Relaxed structures: Hf2SSe3

The S and Se atoms of Hf2SSe3 were arranged in different patterns on the sites that they share. All patterns used one cell of 12 atoms with 8 of these sites, and the atoms and the lattice relaxed.

Hf2SSe3 (P-3m1), P-3m1 order with 12% unlike pairs, relaxed in PBE+D3(BJ) (GPAW):
{"group": "P-3m1", "cell": {"a": 3.689, "c": 23.949}, "sites": [["Hf", "1a", 0, 0, 0], ["Hf", "1b", 0, 0, 0.5], ["Hf", "2c", 0, 0, 0.246], ["S", "2d", "1/3", "2/3", 0.0593], ["Se", "2d", "1/3", "2/3", 0.3128], ["Se", "2d", "1/3", "2/3", 0.5668], ["Se", "2d", "1/3", "2/3", 0.8207]]}
